Relaxed structures: Sc3P

In Sc3P, one Sc atom in 24 (3-fold site) was replaced by Mg or Hf. All runs used one cell of 32 atoms, in which the atoms and the lattice relaxed.

Sc3P (Pnma), relaxed in r2SCAN:
{"group": "Pnma", "cell": {"a": 6.786, "b": 8.439, "c": 5.767}, "sites": [["P", "4c", 0.1267, 0.75, 0.5722], ["Sc", "4c", 0.0268, 0.25, 0.8581], ["Sc", "8d", 0.1752, 0.0505, 0.3497]]}

Sc3P (Pnma), relaxed in PBEsol:
{"group": "Pnma", "cell": {"a": 6.78, "b": 8.295, "c": 5.635}, "sites": [["P", "4c", 0.1225, 0.75, 0.5716], ["Sc", "4c", 0.0268, 0.25, 0.8679], ["Sc", "8d", 0.175, 0.0492, 0.3483]]}

Sc3P (Pnma), relaxed in r2SCAN+D3(BJ)-ATM:
{"group": "Pnma", "cell": {"a": 6.768, "b": 8.392, "c": 5.725}, "sites": [["P", "4c", 0.126, 0.75, 0.5728], ["Sc", "4c", 0.0263, 0.25, 0.8604], ["Sc", "8d", 0.1752, 0.05, 0.3497]]}

Sc3P (Pnma), relaxed in HSE06:
{"group": "Pnma", "cell": {"a": 6.742, "b": 8.469, "c": 5.793}, "sites": [["P", "4c", 0.128, 0.75, 0.5724], ["Sc", "4c", 0.0273, 0.25, 0.8535], ["Sc", "8d", 0.1756, 0.051, 0.35]]}

Hf substituting for Sc (3-fold site) in Sc3P (Pnma), 1 in 24, relaxed in r2SCAN:
32
Lattice="-6.768 -0.002 -5.7629 6.7669 0.0004 -5.7615 -0.0009 -8.4358 5.761" pbc="T T T"
Sc -1.195 -0.433 -9.49
P 0.866 -2.093 -9.053
Sc -0.165 -2.079 -6.588
P -2.525 -2.1 -5.352
P 4.237 -2.112 -5.336
Sc 0.204 -6.359 -4.903
Sc -4.563 -3.793 -4.889
Sc 2.191 -3.791 -4.892
Sc -4.587 -0.422 -4.898
Sc 2.183 -0.411 -4.938
Sc -1.187 -3.796 -3.753
Sc 5.584 -3.793 -3.753
Sc -3.194 -6.336 -3.704
Sc 3.528 -6.332 -3.674
Sc -1.201 -0.423 -3.736
P 0.852 -2.099 -3.311
P -0.834 -6.35 -2.44
Sc 3.194 -2.114 -2.072
Hf 1.206 -8.026 -2.037
Sc -5.589 -4.651 -2.015
Sc 1.183 -4.639 -2.006
Sc -3.571 -2.09 -2.05
Sc -2.185 -8.024 -0.868
Sc 4.579 -8.007 -0.857
Sc -2.21 -4.643 -0.877
Sc 4.584 -4.638 -0.861
Sc -0.191 -2.109 -0.828
P -4.24 -6.338 -0.417
P 2.527 -6.34 -0.441
Sc 0.176 -6.32 0.804
P -0.869 -6.327 3.282
Sc 1.181 -8.013 3.736

Hf substituting for Sc (3-fold site) in Sc3P (Pnma), 1 in 24, relaxed in PBEsol:
32
Lattice="-6.7636 -0.0023 -5.6321 6.7606 0.001 -5.6287 -0.0006 -8.2928 5.6294" pbc="T T T"
Sc -1.195 -0.416 -9.275
P 0.834 -2.064 -8.847
Sc -0.165 -2.041 -6.382
P -2.553 -2.068 -5.231
P 4.208 -2.077 -5.214
Sc 0.2 -6.25 -4.843
Sc -4.561 -3.745 -4.773
Sc 2.186 -3.735 -4.777
Sc -4.585 -0.407 -4.781
Sc 2.18 -0.394 -4.82
Sc -1.183 -3.744 -3.672
Sc 5.577 -3.744 -3.675
Sc -1.204 -0.405 -3.657
Sc -3.191 -6.229 -3.566
Sc 3.517 -6.226 -3.536
P 0.824 -2.062 -3.229
P -0.809 -6.24 -2.381
Sc -3.567 -2.054 -2.058
Sc 3.194 -2.078 -2.077
Hf 1.208 -7.904 -1.982
Sc -5.59 -4.56 -1.963
Sc 1.183 -4.549 -1.953
Sc -2.193 -7.896 -0.851
Sc -2.209 -4.549 -0.863
Sc 4.579 -7.879 -0.838
Sc 4.586 -4.547 -0.846
Sc -0.184 -2.071 -0.751
P -4.211 -6.224 -0.406
P 2.556 -6.225 -0.429
Sc 0.175 -6.22 0.722
P -0.843 -6.22 3.199
Sc 1.18 -7.882 3.653

Hf substituting for Sc (3-fold site) in Sc3P (Pnma), 1 in 24, relaxed in r2SCAN+D3(BJ)-ATM:
32
Lattice="-6.7516 -0.0025 -5.722 6.7492 0.0004 -5.7191 -0.0006 -8.3902 5.719" pbc="T T T"
Sc -1.194 -0.427 -9.421
P 0.858 -2.084 -8.993
Sc -0.162 -2.069 -6.527
P -2.524 -2.09 -5.309
P 4.221 -2.101 -5.292
Sc 0.197 -6.325 -4.882
Sc -4.553 -3.779 -4.855
Sc 2.185 -3.775 -4.858
Sc -4.576 -0.417 -4.865
Sc 2.177 -0.405 -4.901
Sc -3.19 -6.302 -3.664
Sc -1.184 -3.781 -3.725
Sc 5.568 -3.778 -3.725
Sc -1.199 -0.417 -3.709
Sc 3.517 -6.297 -3.638
P 0.845 -2.089 -3.291
P -0.828 -6.313 -2.418
Sc 3.189 -2.103 -2.068
Hf 1.202 -7.986 -2.022
Sc -5.576 -4.621 -2.002
Sc 1.181 -4.609 -1.992
Sc -3.559 -2.08 -2.048
Sc -2.181 -7.985 -0.861
Sc -2.206 -4.612 -0.87
Sc 4.573 -4.608 -0.854
Sc 4.567 -7.968 -0.849
Sc -0.186 -2.098 -0.809
P -4.225 -6.303 -0.42
P 2.525 -6.303 -0.44
Sc 0.171 -6.287 0.785
P -0.861 -6.293 3.263
Sc 1.179 -7.973 3.707

Hf substituting for Sc (3-fold site) in Sc3P (Pnma), 1 in 24, relaxed in HSE06:
32
Lattice="-6.721 -0.0016 -5.7922 6.7196 -0.0014 -5.7904 0.0007 -8.473 5.7891" pbc="T T T"
Sc -1.189 -0.442 -9.54
P 0.873 -2.096 -9.096
Sc -0.168 -2.095 -6.652
P -2.498 -2.107 -5.378
P 4.214 -2.122 -5.363
Sc 2.17 -0.415 -4.957
Sc 0.208 -6.385 -4.898
Sc -4.533 -3.803 -4.913
Sc 2.177 -3.804 -4.912
Sc -4.559 -0.43 -4.927
Sc -3.168 -6.366 -3.752
Sc -1.18 -3.808 -3.776
Sc 5.547 -3.803 -3.772
Sc -1.193 -0.43 -3.756
Sc 3.513 -6.36 -3.722
P 0.854 -2.11 -3.331
P -0.838 -6.378 -2.454
Sc 3.165 -2.121 -2.054
Hf 1.2 -8.059 -2.048
Sc -5.546 -4.681 -2.027
Sc 1.176 -4.669 -2.015
Sc -3.547 -2.103 -2.034
Sc -2.164 -8.055 -0.874
Sc 4.553 -8.035 -0.863
Sc -2.195 -4.671 -0.884
Sc 4.549 -4.663 -0.871
Sc -0.2 -2.12 -0.865
P -4.219 -6.371 -0.419
P 2.501 -6.371 -0.441
Sc 0.181 -6.342 0.839
P -0.869 -6.353 3.301
Sc 1.173 -8.048 3.759
